Relaxed structures: BaPtAs

In BaPtAs, every As atom was replaced by Si, P, Ge or Bi. Each began in the structure of BaPtAs, and the atoms and the lattice relaxed within its symmetry.

BaPtSi (P213), relaxed in PBEsol (GPAW):
{"group": "P2_13", "cell": {"a": 6.634}, "sites": [["Ba", "4a", 0.1348, 0.1348, 0.1348], ["Pt", "4a", 0.0929, 0.5929, 0.9071], ["Si", "4a", 0.1538, 0.3462, 0.6538]]}

BaPtGe (P213), relaxed in PBEsol (GPAW):
{"group": "P2_13", "cell": {"a": 6.746}, "sites": [["Ba", "4a", 0.1365, 0.1365, 0.1365], ["Ge", "4a", 0.1576, 0.3424, 0.6576], ["Pt", "4a", 0.0895, 0.5895, 0.9105]]}

BaPtP (P213), held on the lattice of BaPtAs, relaxed in PBEsol (GPAW):
{"group": "P2_13", "cell": {"a": 6.717}, "sites": [["Ba", "4a", 0.1085, 0.1085, 0.1085], ["P", "4a", 0.1636, 0.3364, 0.6636], ["Pt", "4a", 0.1011, 0.6011, 0.8989]]}
